Relaxed structures: AlGaN2

Biaxial strain was applied to AlGaN2 in the (0001) plane. Positive strain is tensile. Indices refer to the conventional cell of the ordered crystal (R3m). On the cubic axes of the simpler crystal in which Ga and Al aren't told apart, (0001) is of the type {111}. The atoms and the rest of the lattice relaxed, so that the only stress is the imposed one.

AlGaN2 (R3m), relaxed in LDA (VASP):
{"group": "R3m", "cell": {"a": 3.115, "c": 30.518}, "sites": [["Al", "3a", 0, 0, 0.0618], ["Al", "3a", 0, 0, 0.3133], ["Ga", "3a", 0, 0, 0.5633], ["Ga", "3a", 0, 0, 0.8117], ["N", "3a", 0, 0, 0.2518], ["N", "3a", 0, 0, 0.5001], ["N", "3a", 0, 0, 0.7481], ["N", "3a", 0, 0, 0]]}

AlGaN2 (R3m), relaxed in vdW-DF-C09 (SIESTA):
{"group": "R3m", "cell": {"a": 3.154, "c": 30.922}, "sites": [["Al", "3a", 0, 0, 0.0617], ["Al", "3a", 0, 0, 0.3135], ["Ga", "3a", 0, 0, 0.5634], ["Ga", "3a", 0, 0, 0.8115], ["N", "3a", 0, 0, 0.2521], ["N", "3a", 0, 0, 0.5001], ["N", "3a", 0, 0, 0.7478], ["N", "3a", 0, 0, 0]]}

AlGaN2 (R3m), -1.6% biaxial strain in the (0001) plane, relaxed in r2SCAN (our DFT code):
{"group": "R3m", "cell": {"a": 3.085, "c": 30.927}, "sites": [["Al", "3a", 0, 0, 0.0614], ["Al", "3a", 0, 0, 0.3132], ["Ga", "3a", 0, 0, 0.563], ["Ga", "3a", 0, 0, 0.8112], ["N", "3a", 0, 0, 0.0003], ["N", "3a", 0, 0, 0.2524], ["N", "3a", 0, 0, 0.5004], ["N", "3a", 0, 0, 0.7481]]}

AlGaN2 (R3m), -1.6% biaxial strain in the (0001) plane, relaxed in PBEsol (our DFT code):
{"group": "R3m", "cell": {"a": 3.088, "c": 30.958}, "sites": [["Al", "3a", 0, 0, 0.0614], ["Al", "3a", 0, 0, 0.3131], ["Ga", "3a", 0, 0, 0.563], ["Ga", "3a", 0, 0, 0.8112], ["N", "3a", 0, 0, 0.0003], ["N", "3a", 0, 0, 0.2523], ["N", "3a", 0, 0, 0.5004], ["N", "3a", 0, 0, 0.7482]]}

AlGaN2 (R3m), -1.6% biaxial strain in the (0001) plane, relaxed in LDA (VASP):
{"group": "R3m", "cell": {"a": 3.065, "c": 30.727}, "sites": [["Al", "3a", 0, 0, 0.0615], ["Al", "3a", 0, 0, 0.3131], ["Ga", "3a", 0, 0, 0.5629], ["Ga", "3a", 0, 0, 0.8113], ["N", "3a", 0, 0, 0.0003], ["N", "3a", 0, 0, 0.2522], ["N", "3a", 0, 0, 0.5004], ["N", "3a", 0, 0, 0.7483]]}

AlGaN2 (R3m), -1.6% biaxial strain in the (0001) plane, relaxed in vdW-DF-C09 (SIESTA):
{"group": "R3m", "cell": {"a": 3.104, "c": 31.127}, "sites": [["Al", "3a", 0, 0, 0.6868], ["Al", "3a", 0, 0, 0.9386], ["Ga", "3a", 0, 0, 0.1889], ["Ga", "3a", 0, 0, 0.437], ["N", "3a", 0, 0, 0.252], ["N", "3a", 0, 0, 0.4996], ["N", "3a", 0, 0, 0.7475], ["N", "3a", 0, 0, 0.9997]]}

AlGaN2 (R3m), -0.8% biaxial strain in the (0001) plane, relaxed in r2SCAN (our DFT code):
{"group": "R3m", "cell": {"a": 3.11, "c": 30.829}, "sites": [["Al", "3a", 0, 0, 0.0615], ["Al", "3a", 0, 0, 0.3133], ["Ga", "3a", 0, 0, 0.5632], ["Ga", "3a", 0, 0, 0.8114], ["N", "3a", 0, 0, 0.0001], ["N", "3a", 0, 0, 0.2523], ["N", "3a", 0, 0, 0.5002], ["N", "3a", 0, 0, 0.748]]}

AlGaN2 (R3m), -0.8% biaxial strain in the (0001) plane, relaxed in PBEsol (our DFT code):
{"group": "R3m", "cell": {"a": 3.113, "c": 30.853}, "sites": [["Al", "3a", 0, 0, 0.0616], ["Al", "3a", 0, 0, 0.3133], ["Ga", "3a", 0, 0, 0.5632], ["Ga", "3a", 0, 0, 0.8114], ["N", "3a", 0, 0, 0.0001], ["N", "3a", 0, 0, 0.2521], ["N", "3a", 0, 0, 0.5002], ["N", "3a", 0, 0, 0.7481]]}

AlGaN2 (R3m), -0.8% biaxial strain in the (0001) plane, relaxed in LDA (VASP):
{"group": "R3m", "cell": {"a": 3.09, "c": 30.622}, "sites": [["Al", "3a", 0, 0, 0.0616], ["Al", "3a", 0, 0, 0.3132], ["Ga", "3a", 0, 0, 0.5631], ["Ga", "3a", 0, 0, 0.8115], ["N", "3a", 0, 0, 0.0001], ["N", "3a", 0, 0, 0.252], ["N", "3a", 0, 0, 0.5002], ["N", "3a", 0, 0, 0.7482]]}

AlGaN2 (R3m), -0.8% biaxial strain in the (0001) plane, relaxed in vdW-DF-C09 (SIESTA):
{"group": "R3m", "cell": {"a": 3.129, "c": 31.023}, "sites": [["Al", "3a", 0, 0, 0.6866], ["Al", "3a", 0, 0, 0.9385], ["Ga", "3a", 0, 0, 0.1887], ["Ga", "3a", 0, 0, 0.4368], ["N", "3a", 0, 0, 0.2521], ["N", "3a", 0, 0, 0.4998], ["N", "3a", 0, 0, 0.7477], ["N", "3a", 0, 0, 0.9999]]}

AlGaN2 (R3m), +0.8% biaxial strain in the (0001) plane, relaxed in r2SCAN (our DFT code):
{"group": "R3m", "cell": {"a": 3.16, "c": 30.637}, "sites": [["Al", "3a", 0, 0, 0.0618], ["Al", "3a", 0, 0, 0.3135], ["Ga", "3a", 0, 0, 0.5635], ["Ga", "3a", 0, 0, 0.8118], ["N", "3a", 0, 0, 0.2519], ["N", "3a", 0, 0, 0.5], ["N", "3a", 0, 0, 0.7478], ["N", "3a", 0, 0, 0.9999]]}

AlGaN2 (R3m), +0.8% biaxial strain in the (0001) plane, relaxed in PBEsol (our DFT code):
{"group": "R3m", "cell": {"a": 3.164, "c": 30.65}, "sites": [["Al", "3a", 0, 0, 0.0618], ["Al", "3a", 0, 0, 0.3135], ["Ga", "3a", 0, 0, 0.5635], ["Ga", "3a", 0, 0, 0.8118], ["N", "3a", 0, 0, 0.2518], ["N", "3a", 0, 0, 0.5], ["N", "3a", 0, 0, 0.7478], ["N", "3a", 0, 0, 0.9998]]}

AlGaN2 (R3m), +0.8% biaxial strain in the (0001) plane, relaxed in LDA (VASP):
{"group": "R3m", "cell": {"a": 3.14, "c": 30.416}, "sites": [["Al", "3a", 0, 0, 0.6866], ["Al", "3a", 0, 0, 0.9381], ["Ga", "3a", 0, 0, 0.1881], ["Ga", "3a", 0, 0, 0.4366], ["N", "3a", 0, 0, 0.0002], ["N", "3a", 0, 0, 0.252], ["N", "3a", 0, 0, 0.5], ["N", "3a", 0, 0, 0.7483]]}

AlGaN2 (R3m), +0.8% biaxial strain in the (0001) plane, relaxed in vdW-DF-C09 (SIESTA):
{"group": "R3m", "cell": {"a": 3.18, "c": 30.822}, "sites": [["Al", "3a", 0, 0, 0.6864], ["Al", "3a", 0, 0, 0.9382], ["Ga", "3a", 0, 0, 0.1883], ["Ga", "3a", 0, 0, 0.4365], ["N", "3a", 0, 0, 0.0002], ["N", "3a", 0, 0, 0.2523], ["N", "3a", 0, 0, 0.5], ["N", "3a", 0, 0, 0.748]]}

AlGaN2 (R3m), +1.6% biaxial strain in the (0001) plane, relaxed in r2SCAN (our DFT code):
{"group": "R3m", "cell": {"a": 3.186, "c": 30.545}, "sites": [["Al", "3a", 0, 0, 0.6865], ["Al", "3a", 0, 0, 0.9381], ["Ga", "3a", 0, 0, 0.1881], ["Ga", "3a", 0, 0, 0.4364], ["N", "3a", 0, 0, 0.0003], ["N", "3a", 0, 0, 0.2523], ["N", "3a", 0, 0, 0.5002], ["N", "3a", 0, 0, 0.7482]]}

AlGaN2 (R3m), +1.6% biaxial strain in the (0001) plane, relaxed in PBEsol (our DFT code):
{"group": "R3m", "cell": {"a": 3.189, "c": 30.552}, "sites": [["Al", "3a", 0, 0, 0.0619], ["Al", "3a", 0, 0, 0.3136], ["Ga", "3a", 0, 0, 0.5636], ["Ga", "3a", 0, 0, 0.812], ["N", "3a", 0, 0, 0.2517], ["N", "3a", 0, 0, 0.4998], ["N", "3a", 0, 0, 0.7477], ["N", "3a", 0, 0, 0.9997]]}

AlGaN2 (R3m), +1.6% biaxial strain in the (0001) plane, relaxed in LDA (VASP):
{"group": "R3m", "cell": {"a": 3.165, "c": 30.317}, "sites": [["Al", "3a", 0, 0, 0.6865], ["Al", "3a", 0, 0, 0.938], ["Ga", "3a", 0, 0, 0.188], ["Ga", "3a", 0, 0, 0.4364], ["N", "3a", 0, 0, 0.0003], ["N", "3a", 0, 0, 0.2521], ["N", "3a", 0, 0, 0.5002], ["N", "3a", 0, 0, 0.7485]]}

AlGaN2 (R3m), +1.6% biaxial strain in the (0001) plane, relaxed in vdW-DF-C09 (SIESTA):
{"group": "R3m", "cell": {"a": 3.205, "c": 30.724}, "sites": [["Al", "3a", 0, 0, 0.0619], ["Al", "3a", 0, 0, 0.3137], ["Ga", "3a", 0, 0, 0.5637], ["Ga", "3a", 0, 0, 0.8119], ["N", "3a", 0, 0, 0.2518], ["N", "3a", 0, 0, 0.4998], ["N", "3a", 0, 0, 0.7475], ["N", "3a", 0, 0, 0.9997]]}

AlGaN2 (R3m), +1.6% biaxial strain in the (0001) plane, other dimensions held, relaxed in r2SCAN (our DFT code):
{"group": "R3m", "cell": {"a": 3.186, "c": 30.732}, "sites": [["Al", "3a", 0, 0, 0.6865], ["Al", "3a", 0, 0, 0.9382], ["Ga", "3a", 0, 0, 0.1882], ["Ga", "3a", 0, 0, 0.4365], ["N", "3a", 0, 0, 0.0002], ["N", "3a", 0, 0, 0.2523], ["N", "3a", 0, 0, 0.5001], ["N", "3a", 0, 0, 0.7481]]}

AlGaN2 (R3m), +1.6% biaxial strain in the (0001) plane, other dimensions held, relaxed in PBEsol (our DFT code):
{"group": "R3m", "cell": {"a": 3.189, "c": 30.751}, "sites": [["Al", "3a", 0, 0, 0.0619], ["Al", "3a", 0, 0, 0.3135], ["Ga", "3a", 0, 0, 0.5635], ["Ga", "3a", 0, 0, 0.8119], ["N", "3a", 0, 0, 0.2518], ["N", "3a", 0, 0, 0.4999], ["N", "3a", 0, 0, 0.7478], ["N", "3a", 0, 0, 0.9998]]}

AlGaN2 (R3m), +1.6% biaxial strain in the (0001) plane, other dimensions held, relaxed in LDA (VASP):
{"group": "R3m", "cell": {"a": 3.165, "c": 30.518}, "sites": [["Al", "3a", 0, 0, 0.6866], ["Al", "3a", 0, 0, 0.9381], ["Ga", "3a", 0, 0, 0.1881], ["Ga", "3a", 0, 0, 0.4365], ["N", "3a", 0, 0, 0.0002], ["N", "3a", 0, 0, 0.2521], ["N", "3a", 0, 0, 0.5001], ["N", "3a", 0, 0, 0.7484]]}

AlGaN2 (R3m), +1.6% biaxial strain in the (0001) plane, other dimensions held, relaxed in vdW-DF-C09 (SIESTA):
{"group": "R3m", "cell": {"a": 3.205, "c": 30.922}, "sites": [["Al", "3a", 0, 0, 0.0618], ["Al", "3a", 0, 0, 0.3136], ["Ga", "3a", 0, 0, 0.5636], ["Ga", "3a", 0, 0, 0.8118], ["N", "3a", 0, 0, 0.2519], ["N", "3a", 0, 0, 0.4999], ["N", "3a", 0, 0, 0.7476], ["N", "3a", 0, 0, 0.9998]]}
